Hf2Zr3Se10 (C2/m)

This crystal was derived from Hf2Zr3O10 (C2/m; itself made from ZrO2 by substitution) by replacing O by Se.

Method
Structure relaxed by PBE in the program VASP. Relaxed separately: the machine-learned potential SevenNet-l3i5.

Computing times, on virtual CPUs of a shared server
Method | k-points | One run
PBE (VASP) | 7×7×7 | 3.4 min on 12 CPUs
SevenNet-l3i5 | n/a | under 1 s on 1 CPU
One run is the wall time to compute the 15-atom cell from scratch, at fixed geometry with those k-points, plus any analysis of its bands, orbitals and charges, which differs between methods.

The cell's proportions changed by 33% as it relaxed. The density of states is a broadened average over interpolated bands, and can be 20% or more from the value at the Fermi level itself. The orbitals' densities at the program's own Fermi level add up to more than the PBE density of states. Two such values in three are over 10% too low, and some by half.

Structure
Monoclinic, C2/m (No. 12), with a = 12.643 Å, b = 5.003 Å, c = 12.007 Å, β = 118.3°
Se 4i (0.3340, 0, 0.4575), 4i (0.0694, 0, 0.1423), 4i (0.5312, 0, 0.2580), 4i (0.7353, 0, 0.0586), 4i (0.1353, 0, 0.6600)
Zr 4i (0.1010, 0, 0.4037), 2b (0, 1/2, 0)
Hf 4i (0.2997, 0, 0.1980)

Properties
Formation energy (eV/atom): PBE gives −1.019, SevenNet-l3i5 gives −1.090
Volume per atom (Å³): PBE gives 22.29, SevenNet-l3i5 gives 23.08
Bulk modulus (GPa): SevenNet-l3i5 gives 83
Density of states within 0.4 eV of E_F (states/eV per atom): PBE gives 0.34

It has no band gap in PBE, and the states at the Fermi level are mainly Zr d and Se p.

Stability
At 0 K, SevenNet-l3i5 finds a vibration that is very soft or unstable.